Relaxed structures: NbCoCu

In NbCoCu, one Co atom in 12 (6-fold site) was replaced by Mn or Ir. All runs used one cell of 36 atoms, in which the atoms and the lattice relaxed.

NbCoCu (Amm2), spin-polarized, relaxed in r2SCAN:
{"group": "Amm2", "cell": {"a": 7.954, "b": 4.761, "c": 8.462}, "sites": [["Co", "4c", 0.2457, 0, 0.9953], ["Co", "4d", 0, 0.2459, 0.4187], ["Cu", "2a", 0, 0, 0.1709], ["Cu", "2b", 0.5, 0, 0.8299], ["Cu", "4e", 0.5, 0.2493, 0.5833], ["Nb", "4c", 0.187, 0, 0.6666], ["Nb", "4c", 0.3008, 0, 0.3357]]}

NbCoCu (Amm2), spin-polarized, relaxed in PBEsol:
{"group": "Amm2", "cell": {"a": 7.869, "b": 4.775, "c": 8.175}, "sites": [["Co", "4c", 0.2467, 0, 0.9998], ["Co", "4d", 0, 0.2492, 0.0841], ["Cu", "2a", 0, 0, 0.8319], ["Cu", "2b", 0.5, 0, 0.1669], ["Cu", "4e", 0.5, 0.2467, 0.4153], ["Nb", "4c", 0.1866, 0, 0.3347], ["Nb", "4c", 0.295, 0, 0.6667]]}

Mn substituting for Co (6-fold site) in NbCoCu (Amm2), 1 in 12, spin-polarized, relaxed in r2SCAN:
36
Lattice="7.9584 0 -0.0103 -0.0108 0 8.4873 0.0054 -7.1604 -4.2437" pbc="T T T"
Cu 7.955 -4.774 -1.456
Nb 1.489 -2.417 -1.422
Nb 6.478 -2.383 -1.417
Cu 3.973 -5.968 -0.722
Cu 3.991 -3.577 -0.709
Cu 3.999 -1.208 -0.716
Co 1.962 -4.772 0.034
Co 6.003 -4.786 0.034
Mn 1.973 0 0.01
Co 6.007 0 0.033
Co 0.002 -5.986 0.696
Co 7.953 -3.569 0.682
Co 7.935 -1.222 0.694
Cu 3.984 -4.78 1.439
Nb 2.396 -2.443 1.418
Nb 5.575 -2.394 1.388
Cu 3.983 0 1.441
Nb 6.473 -4.778 2.826
Nb 1.483 -4.744 2.822
Cu 7.949 -2.386 2.788
Nb 1.46 0 2.804
Nb 6.438 0 2.85
Cu 3.994 -5.953 3.528
Cu 3.986 -3.584 3.535
Cu 3.968 -1.192 3.522
Co 1.956 -2.388 4.277
Co 5.998 -2.375 4.277
Co 7.929 -5.939 4.937
Co 7.948 -3.592 4.926
Co -0.004 -1.174 4.939
Nb 5.57 -4.766 5.632
Nb 2.377 0 5.571
Nb 5.543 0 5.631
Nb 2.391 -4.717 5.662
Cu 3.978 -2.38 5.682
Cu 7.946 0 7.026

Mn substituting for Co (6-fold site) in NbCoCu (Amm2), 1 in 12, spin-polarized, relaxed in PBEsol:
36
Lattice="7.8742 0 0.0027 0.0028 0 8.1783 -0.0014 -7.1721 -4.0891" pbc="T T T"
Co 7.859 -5.979 -3.404
Nb 5.533 -4.796 -2.715
Cu 0.011 -4.782 -1.382
Nb 1.491 -2.39 -1.361
Nb 6.433 -2.395 -1.343
Cu 3.938 -5.992 -0.687
Cu 3.936 -3.569 -0.689
Cu 3.93 -1.214 -0.69
Co 1.935 -4.779 0.017
Co 5.931 -4.779 -0.032
Mn 1.917 0 0.032
Co 7.852 -5.967 0.684
Co 7.858 -3.588 0.681
Co 7.86 -1.193 0.685
Cu 3.956 -4.78 1.365
Nb 2.324 -2.424 1.374
Nb 5.534 -2.376 1.374
Cu 3.956 0 1.373
Nb 1.493 -4.782 2.728
Nb 6.435 -4.777 2.747
Cu 0.012 -2.39 2.707
Nb 1.505 0 2.749
Nb 6.444 0 2.766
Cu 3.932 -5.958 3.399
Cu 3.937 -3.603 3.401
Cu 3.939 -1.18 3.402
Co 1.936 -2.393 4.106
Co 5.933 -2.393 4.057
Co 7.859 -3.584 4.77
Co 7.853 -1.205 4.773
Nb 2.31 0 5.419
Nb 2.326 -4.748 5.464
Cu 3.958 -2.392 5.454
Nb 5.519 0 5.483
Cu 7.871 0 6.79
Co 5.931 0 8.16

Ir substituting for Co (6-fold site) in NbCoCu (Amm2), 1 in 12, spin-polarized, relaxed in r2SCAN:
36
Lattice="8.0147 0 -0.0116 -0.0119 0 8.4605 0.0059 -7.1532 -4.2303" pbc="T T T"
Cu 8.015 -4.767 -1.454
Nb 1.494 -2.398 -1.42
Nb 6.518 -2.393 -1.417
Cu 3.999 -5.966 -0.703
Cu 4.001 -3.579 -0.715
Co 1.967 -4.765 0.036
Co 6.044 -4.77 0.031
Ir 1.993 0 0.008
Co 6.053 0 0.039
Co 0.005 -5.981 0.682
Co 0 -3.566 0.692
Co 7.958 -1.233 0.682
Cu 4.001 -4.763 1.427
Nb 2.402 -2.375 1.385
Nb 5.599 -2.407 1.399
Cu 4.053 0 1.447
Nb 1.488 -4.755 2.81
Nb 6.512 -4.76 2.813
Cu 8.009 -2.386 2.776
Nb 1.487 0 2.833
Nb 6.504 0 2.814
Cu 4.079 -5.939 3.504
Cu 3.995 -3.574 3.515
Cu 3.993 -1.187 3.527
Co 1.961 -2.388 4.266
Co 6.039 -2.383 4.261
Co 7.952 -5.92 4.913
Co -0.006 -3.587 4.922
Co -0.001 -1.172 4.913
Nb 2.396 -4.778 5.615
Nb 5.593 -4.747 5.629
Nb 2.402 0 5.649
Nb 5.609 0 5.592
Cu 3.995 -2.39 5.658
Cu 7.956 0 6.99
Cu 4.073 -1.214 7.735

Ir substituting for Co (6-fold site) in NbCoCu (Amm2), 1 in 12, spin-polarized, relaxed in PBEsol:
36
Lattice="7.926 0 -0.0005 -0.0004 0 8.1806 0.0002 -7.1842 -4.0903" pbc="T T T"
Co 7.844 -5.976 -3.403
Nb 5.563 -4.747 -2.685
Cu 0.008 -4.784 -1.38
Nb 6.475 -2.385 -1.317
Cu 3.956 -6.005 -0.68
Cu 3.947 -3.587 -0.695
Cu 4.027 -1.237 -0.698
Co 1.947 -4.797 0.018
Co 5.971 -4.783 -0.027
Ir 1.957 0 0.028
Co 7.901 -5.98 0.666
Co 7.91 -3.608 0.689
Co 7.844 -1.209 0.687
Nb 2.33 -2.368 1.346
Cu 3.975 -4.781 1.361
Nb 5.563 -2.438 1.405
Cu 4.056 0 1.381
Nb 1.498 -4.749 2.696
Cu 0.007 -2.4 2.711
Nb 6.472 0 2.709
Nb 6.475 -4.799 2.773
Nb 1.488 0 2.818
Cu 4.027 -5.948 3.392
Cu 3.947 -3.597 3.395
Cu 3.955 -1.179 3.41
Co 1.947 -2.388 4.108
Co 5.971 -2.402 4.063
Co 7.91 -3.577 4.779
Co 7.9 -1.204 4.756
Nb 2.33 -4.816 5.436
Nb 5.587 0 5.428
Cu 3.975 -2.404 5.451
Nb 2.352 0 5.493
Nb 1.497 -2.435 6.787
Cu 7.896 0 6.77
Co 5.97 0 8.125
